Relaxed structures: Co2Al5

In Co2Al5, one Co atom in 8 (6-fold site) was replaced by Fe, Ni or Rh. All runs used one cell of 28 atoms, in which the atoms and the lattice relaxed.

Fe substituting for Co (6-fold site) in Co2Al5 (P63/mmc), 1 in 8, relaxed in r2SCAN:
{"group": "P-6m2", "cell": {"a": 7.611, "c": 7.547}, "sites": [["Al", "2i", "2/3", "1/3", 0.2494], ["Al", "3j", 0.1974, 0.3948, 0], ["Al", "3k", 0.1347, 0.2694, 0.5], ["Al", "6n", 0.0539, 0.5269, 0.3114], ["Al", "6n", 0.2784, 0.1392, 0.1902], ["Co", "1d", "1/3", "2/3", 0.5], ["Co", "3j", 0.5397, 0.0793, 0], ["Co", "3k", 0.4138, 0.2069, 0.5], ["Fe", "1a", 0, 0, 0]]}

Fe substituting for Co (6-fold site) in Co2Al5 (P63/mmc), 1 in 8, relaxed in PBEsol:
{"group": "P-6m2", "cell": {"a": 7.607, "c": 7.546}, "sites": [["Al", "2i", "2/3", "1/3", 0.2505], ["Al", "3j", 0.134, 0.2681, 0], ["Al", "3k", 0.1982, 0.3963, 0.5], ["Al", "6n", 0.0548, 0.5274, 0.1892], ["Al", "6n", 0.2775, 0.1388, 0.3093], ["Co", "1c", "1/3", "2/3", 0], ["Co", "3j", 0.4139, 0.2069, 0], ["Co", "3k", 0.5398, 0.0795, 0.5], ["Fe", "1b", 0, 0, 0.5]]}

Fe substituting for Co (6-fold site) in Co2Al5 (P63/mmc), 1 in 8, relaxed in r2SCAN+rVV10:
{"group": "P-6m2", "cell": {"a": 7.598, "c": 7.535}, "sites": [["Al", "2i", "2/3", "1/3", 0.2494], ["Al", "3j", 0.1976, 0.3952, 0], ["Al", "3k", 0.1345, 0.2691, 0.5], ["Al", "6n", 0.0541, 0.527, 0.3113], ["Al", "6n", 0.2782, 0.1391, 0.1903], ["Co", "1d", "1/3", "2/3", 0.5], ["Co", "3j", 0.5399, 0.0798, 0], ["Co", "3k", 0.4143, 0.2071, 0.5], ["Fe", "1a", 0, 0, 0]]}

Fe substituting for Co (6-fold site) in Co2Al5 (P63/mmc), 1 in 8, relaxed in HSE06:
{"group": "P-6m2", "cell": {"a": 7.582, "c": 7.55}, "sites": [["Al", "2i", "2/3", "1/3", 0.2493], ["Al", "3j", 0.1982, 0.3964, 0], ["Al", "3k", 0.1331, 0.2662, 0.5], ["Al", "6n", 0.0546, 0.5273, 0.3114], ["Al", "6n", 0.2773, 0.1386, 0.1897], ["Co", "1d", "1/3", "2/3", 0.5], ["Co", "3j", 0.5389, 0.0777, 0], ["Co", "3k", 0.4118, 0.2059, 0.5], ["Fe", "1a", 0, 0, 0]]}

Ni substituting for Co (6-fold site) in Co2Al5 (P63/mmc), 1 in 8, relaxed in r2SCAN:
{"group": "P-6m2", "cell": {"a": 7.628, "c": 7.501}, "sites": [["Al", "2h", "1/3", "2/3", 0.2515], ["Al", "3j", 0.3996, 0.1998, 0], ["Al", "3k", 0.271, 0.1355, 0.5], ["Al", "6n", 0.1407, 0.2813, 0.1894], ["Al", "6n", 0.5274, 0.0548, 0.3109], ["Co", "1f", "2/3", "1/3", 0.5], ["Co", "3j", 0.0805, 0.5403, 0], ["Co", "3k", 0.2062, 0.4125, 0.5], ["Ni", "1a", 0, 0, 0]]}

Ni substituting for Co (6-fold site) in Co2Al5 (P63/mmc), 1 in 8, relaxed in PBEsol:
{"group": "P-6m2", "cell": {"a": 7.625, "c": 7.501}, "sites": [["Al", "2h", "1/3", "2/3", 0.2514], ["Al", "3j", 0.401, 0.2005, 0], ["Al", "3k", 0.2693, 0.1346, 0.5], ["Al", "6n", 0.1403, 0.2805, 0.19], ["Al", "6n", 0.5278, 0.0556, 0.3104], ["Co", "1f", "2/3", "1/3", 0.5], ["Co", "3j", 0.0802, 0.5401, 0], ["Co", "3k", 0.2062, 0.4123, 0.5], ["Ni", "1a", 0, 0, 0]]}

Ni substituting for Co (6-fold site) in Co2Al5 (P63/mmc), 1 in 8, relaxed in r2SCAN+rVV10:
{"group": "P-6m2", "cell": {"a": 7.614, "c": 7.49}, "sites": [["Al", "2i", "2/3", "1/3", 0.2514], ["Al", "3j", 0.1999, 0.3999, 0], ["Al", "3k", 0.1353, 0.2707, 0.5], ["Al", "6n", 0.055, 0.5275, 0.3107], ["Al", "6n", 0.2811, 0.1405, 0.1896], ["Co", "1d", "1/3", "2/3", 0.5], ["Co", "3j", 0.5405, 0.0809, 0], ["Co", "3k", 0.4129, 0.2065, 0.5], ["Ni", "1a", 0, 0, 0]]}

Ni substituting for Co (6-fold site) in Co2Al5 (P63/mmc), 1 in 8, relaxed in HSE06:
{"group": "P-6m2", "cell": {"a": 7.608, "c": 7.493}, "sites": [["Al", "2i", "2/3", "1/3", 0.2482], ["Al", "3j", 0.1342, 0.2685, 0], ["Al", "3k", 0.2012, 0.4024, 0.5], ["Al", "6n", 0.056, 0.528, 0.1891], ["Al", "6n", 0.2809, 0.1405, 0.3103], ["Co", "1c", "1/3", "2/3", 0], ["Co", "3j", 0.411, 0.2055, 0], ["Co", "3k", 0.5394, 0.0788, 0.5], ["Ni", "1b", 0, 0, 0.5]]}

Rh substituting for Co (6-fold site) in Co2Al5 (P63/mmc), 1 in 8, relaxed in r2SCAN:
{"group": "P-6m2", "cell": {"a": 7.673, "c": 7.545}, "sites": [["Al", "2i", "2/3", "1/3", 0.2522], ["Al", "3j", 0.2014, 0.4027, 0], ["Al", "3k", 0.1353, 0.2705, 0.5], ["Al", "6n", 0.0539, 0.527, 0.3127], ["Al", "6n", 0.2887, 0.1443, 0.1922], ["Co", "1d", "1/3", "2/3", 0.5], ["Co", "3j", 0.5393, 0.0787, 0], ["Co", "3k", 0.413, 0.2065, 0.5], ["Rh", "1a", 0, 0, 0]]}

Rh substituting for Co (6-fold site) in Co2Al5 (P63/mmc), 1 in 8, relaxed in PBEsol:
{"group": "P-6m2", "cell": {"a": 7.671, "c": 7.539}, "sites": [["Al", "2i", "2/3", "1/3", 0.2522], ["Al", "3j", 0.2016, 0.4032, 0], ["Al", "3k", 0.1344, 0.2687, 0.5], ["Al", "6n", 0.0549, 0.5274, 0.3121], ["Al", "6n", 0.288, 0.144, 0.1927], ["Co", "1d", "1/3", "2/3", 0.5], ["Co", "3j", 0.5393, 0.0785, 0], ["Co", "3k", 0.4129, 0.2065, 0.5], ["Rh", "1a", 0, 0, 0]]}

Rh substituting for Co (6-fold site) in Co2Al5 (P63/mmc), 1 in 8, relaxed in r2SCAN+rVV10:
{"group": "P-6m2", "cell": {"a": 7.66, "c": 7.534}, "sites": [["Al", "2i", "2/3", "1/3", 0.2479], ["Al", "3j", 0.1351, 0.2702, 0], ["Al", "3k", 0.2015, 0.403, 0.5], ["Al", "6n", 0.0541, 0.5271, 0.1875], ["Al", "6n", 0.2885, 0.1442, 0.3076], ["Co", "1c", "1/3", "2/3", 0], ["Co", "3j", 0.4135, 0.2067, 0], ["Co", "3k", 0.5396, 0.0792, 0.5], ["Rh", "1b", 0, 0, 0.5]]}

Rh substituting for Co (6-fold site) in Co2Al5 (P63/mmc), 1 in 8, relaxed in HSE06:
{"group": "P-6m2", "cell": {"a": 7.65, "c": 7.54}, "sites": [["Al", "2i", "2/3", "1/3", 0.2475], ["Al", "3j", 0.1337, 0.2674, 0], ["Al", "3k", 0.2022, 0.4043, 0.5], ["Al", "6n", 0.0553, 0.5276, 0.1876], ["Al", "6n", 0.288, 0.144, 0.3074], ["Co", "1c", "1/3", "2/3", 0], ["Co", "3j", 0.4113, 0.2057, 0], ["Co", "3k", 0.5383, 0.0766, 0.5], ["Rh", "1b", 0, 0, 0.5]]}
